Relaxed structures: MgZr2Al

In MgZr2Al, every Mg atom was replaced by Sc, Ag or Cd. Each began in the structure of MgZr2Al, and the atoms and the lattice relaxed within its symmetry.

MgZr2Al (P4/mmm), relaxed in BEEF-vdW (VASP):
{"group": "P4/mmm", "cell": {"a": 3.028, "c": 9.155}, "sites": [["Al", "1b", 0, 0, 0.5], ["Mg", "1a", 0, 0, 0], ["Zr", "2h", 0.5, 0.5, 0.2793]]}

MgZr2Al (P4/mmm), relaxed in LDA (GPAW):
{"group": "P4/mmm", "cell": {"a": 2.958, "c": 8.984}, "sites": [["Al", "1b", 0, 0, 0.5], ["Mg", "1a", 0, 0, 0], ["Zr", "2h", 0.5, 0.5, 0.2781]]}

ScZr2Al (P4/mmm), relaxed in PBEsol (VASP):
{"group": "P4/mmm", "cell": {"a": 3.082, "c": 8.769}, "sites": [["Al", "1b", 0, 0, 0.5], ["Sc", "1a", 0, 0, 0], ["Zr", "2h", 0.5, 0.5, 0.271]]}

ScZr2Al (P4/mmm), relaxed in BEEF-vdW (VASP):
{"group": "P4/mmm", "cell": {"a": 3.121, "c": 8.845}, "sites": [["Al", "1b", 0, 0, 0.5], ["Sc", "1a", 0, 0, 0], ["Zr", "2h", 0.5, 0.5, 0.2721]]}

ScZr2Al (P4/mmm), relaxed in LDA (GPAW):
{"group": "P4/mmm", "cell": {"a": 3.048, "c": 8.655}, "sites": [["Al", "1b", 0, 0, 0.5], ["Sc", "1a", 0, 0, 0], ["Zr", "2h", 0.5, 0.5, 0.2694]]}

AgZr2Al (P4/mmm), relaxed in r2SCAN (VASP):
{"group": "P4/mmm", "cell": {"a": 3.066, "c": 8.238}, "sites": [["Ag", "1a", 0, 0, 0], ["Al", "1b", 0, 0, 0.5], ["Zr", "2h", 0.5, 0.5, 0.2552]]}

AgZr2Al (P4/mmm), relaxed in BEEF-vdW (VASP):
{"group": "P4/mmm", "cell": {"a": 3.079, "c": 8.33}, "sites": [["Ag", "1a", 0, 0, 0], ["Al", "1b", 0, 0, 0.5], ["Zr", "2h", 0.5, 0.5, 0.2583]]}

AgZr2Al (P4/mmm), relaxed in LDA (GPAW):
{"group": "P4/mmm", "cell": {"a": 2.995, "c": 8.135}, "sites": [["Ag", "1a", 0, 0, 0], ["Al", "1b", 0, 0, 0.5], ["Zr", "2h", 0.5, 0.5, 0.2535]]}

CdZr2Al (P4/mmm), relaxed in PBEsol (VASP):
{"group": "P4/mmm", "cell": {"a": 2.984, "c": 8.822}, "sites": [["Al", "1b", 0, 0, 0.5], ["Cd", "1a", 0, 0, 0], ["Zr", "2h", 0.5, 0.5, 0.2706]]}

CdZr2Al (P4/mmm), relaxed in BEEF-vdW (VASP):
{"group": "P4/mmm", "cell": {"a": 3.032, "c": 8.971}, "sites": [["Al", "1b", 0, 0, 0.5], ["Cd", "1a", 0, 0, 0], ["Zr", "2h", 0.5, 0.5, 0.2745]]}

CdZr2Al (P4/mmm), relaxed in LDA (GPAW):
{"group": "P4/mmm", "cell": {"a": 2.976, "c": 8.564}, "sites": [["Al", "1b", 0, 0, 0.5], ["Cd", "1a", 0, 0, 0], ["Zr", "2h", 0.5, 0.5, 0.2659]]}

AgZr2Al (P4/mmm), held on the lattice of MgZr2Al, relaxed in r2SCAN (VASP):
{"group": "P4/mmm", "cell": {"a": 3.015, "c": 9.175}, "sites": [["Ag", "1a", 0, 0, 0], ["Al", "1b", 0, 0, 0.5], ["Zr", "2h", 0.5, 0.5, 0.261]]}

AgZr2Al (P4/mmm), held on the lattice of MgZr2Al, relaxed in PBEsol (VASP):
{"group": "P4/mmm", "cell": {"a": 2.989, "c": 9.1}, "sites": [["Ag", "1a", 0, 0, 0], ["Al", "1b", 0, 0, 0.5], ["Zr", "2h", 0.5, 0.5, 0.2578]]}

AgZr2Al (P4/mmm), held on the lattice of MgZr2Al, relaxed in BEEF-vdW (VASP):
{"group": "P4/mmm", "cell": {"a": 3.028, "c": 9.155}, "sites": [["Ag", "1a", 0, 0, 0], ["Al", "1b", 0, 0, 0.5], ["Zr", "2h", 0.5, 0.5, 0.2642]]}

AgZr2Al (P4/mmm), held on the lattice of MgZr2Al, relaxed in LDA (GPAW):
{"group": "P4/mmm", "cell": {"a": 2.958, "c": 8.984}, "sites": [["Ag", "1a", 0, 0, 0], ["Al", "1b", 0, 0, 0.5], ["Zr", "2h", 0.5, 0.5, 0.2562]]}
